Computed properties of MoPt2SSe5 (P3m1)

MoPt2SSe5 was built from MoSn2SSe5 (P3m1; itself made from SnSe2 by substitution) by replacing Sn by Pt.

rVV10: plane-wave DFT (our DFT code), gave the structure

Computing times, on virtual CPUs of a shared Intel Xeon (Granite Rapids) server
Method | k-points | One run
rVV10 (our DFT code) | 10×10×2 | 2.4 min on 1 CPU
r2SCAN+rVV10 (VASP) | 10×10×2 | not given
HSE06 (VASP) | 5×5×1 | not given
One run is the wall time to compute the 9-atom cell from scratch, at fixed geometry with those k-points, plus any analysis of its bands, orbitals and charges, which differs between methods.

A machine-learned potential finds that this structure, once disturbed, distorts and gains at least 55 meV per atom. The formation energy's elemental references include the S8 molecule. The density of states is a broadened average over interpolated bands, and can be 20% or more from the value at the Fermi level itself. The geometry comes from the rVV10 functional, which tends to make lattice constants too large, by up to about 3%.

Property | rVV10
Formation energy (eV/atom) | −0.329
Volume per atom (Å³) | 21.55
Density of states at E_F (states/eV per atom) | 0.26

It has no band gap in rVV10, and the states at the Fermi level are mainly Mo d and Se p.

The crystal is trigonal, P3m1 (No. 156), with a = 3.671 Å, c = 16.619 Å. Its sites are S 1c (2/3, 1/3, 0.5813); Se 1c (2/3, 1/3, 0.2583), 1b (1/3, 2/3, 0.0922), 1b (1/3, 2/3, 0.4265), 1c (2/3, 1/3, 0.9053), 1b (1/3, 2/3, 0.7391); Mo 1a (0, 0, 0.9988); Pt 1a (0, 0, 0.3426), 1a (0, 0, 0.6559).